Hexagonal ScNiGa from first principles

ScNiGa was derived from ScNiSn (P63mc) by replacing Sn by Ga.

We optimised the atoms and lattice with plane-wave r2SCAN in our DFT code, keeping the symmetry. For comparison we relaxed it with PBEsol (our DFT code).

Computing times, on virtual CPUs of a shared AMD EPYC server
Method | k-points | One run
r2SCAN (our DFT code) | 9×9×5 | 24 s on 1 CPU
PBEsol (our DFT code) | 9×9×5 | 16 s on 1 CPU
TPSS (VASP) | 9×9×5 | not given
HSE06 (our DFT code) | 7×7×4 | 46 s on 2 CPUs
PBEsol+DMFT (w2dynamics) | 14×14×8 | not given
One run is the wall time to compute the 6-atom cell from scratch, at fixed geometry with those k-points, plus any analysis of its bands, orbitals and charges, which differs between methods. DMFT's k-points and times are for primitive cells, which can have fewer atoms, and one run covers its bands and all the iterations of its loop.

A machine-learned potential finds that this structure, once disturbed, distorts and gains at least 26 meV per atom. The properties listed below are for a state with no moment on Ni. The plasma energy is the unscreened one, from the bands' slopes on the Fermi surface, which was sampled on a fine grid of its own, and not on the k-mesh. It is not the plasmon's energy, which is shifted by transitions between bands. Among metals that have been measured, Drude fits to optical data mostly come within 10% of such values for simple and noble metals. They are up to about 40% lower for transition metals and their compounds, and lower still for strongly correlated ones. The mean over directions is a root mean square. The product ρλ of resistivity and mean free path follows from the Fermi surface alone, which was sampled on a fine grid of its own, and not on the k-mesh. It assumes one mean free path λ for all electrons, and gives neither ρ nor λ by itself. The smaller it is, the less resistivity a thin film's or wire's surfaces add. As a guide to real films it is rough: among metals that have been measured, fits to resistivity against thickness match it for some, and are larger for most, at times tenfold. The mean over directions is a harmonic one, and can be far from the value in any one direction: here the values in the basal plane and along c differ by a factor of up to 1.8.

data_ScNiGa
_symmetry_space_group_name_H-M 'P63/mmc'
_symmetry_Int_Tables_number 194
_cell_length_a 4.202
_cell_length_b 4.202
_cell_length_c 6.093
_cell_angle_alpha 90
_cell_angle_beta 90
_cell_angle_gamma 120
loop_
_atom_site_label
_atom_site_fract_x
_atom_site_fract_y
_atom_site_fract_z
Sc1 0 0 0
Ni1 0.6667 0.3333 0.25
Ga1 0.3333 0.6667 0.25

Formation energy (eV/atom): r2SCAN gives −0.667, PBEsol gives −0.667
Volume per atom (Å³): r2SCAN gives 15.52, PBEsol gives 15.19
Drude plasma energy (mean over directions), in eV: r2SCAN gives 4.97, PBEsol gives 4.86
Resistivity times mean free path, ρλ (mean over directions), in 10⁻¹⁶ Ω m²: r2SCAN gives 11.3, PBEsol gives 11.1

It has no band gap in r2SCAN. Dynamical mean-field theory (PBEsol+DMFT in w2dynamics; U = 8.5 eV and J = 0.93 eV on Ni d) describes the paramagnet at 600 K. Such results depend on U and J. The paramagnet is a Fermi liquid. It has a mass enhancement of 1.1 and no large unscreened d moment.

A sample of this composition has been made, with a cell that fits Pnma (Heletta et al., 2019).

At 0 K, PBEsol finds no imaginary vibration at the zone centre, though the machine-learned potential PET-OMat-S finds it unstable, with imaginary vibration in a supercell of 48 atoms (down to 66i cm⁻¹).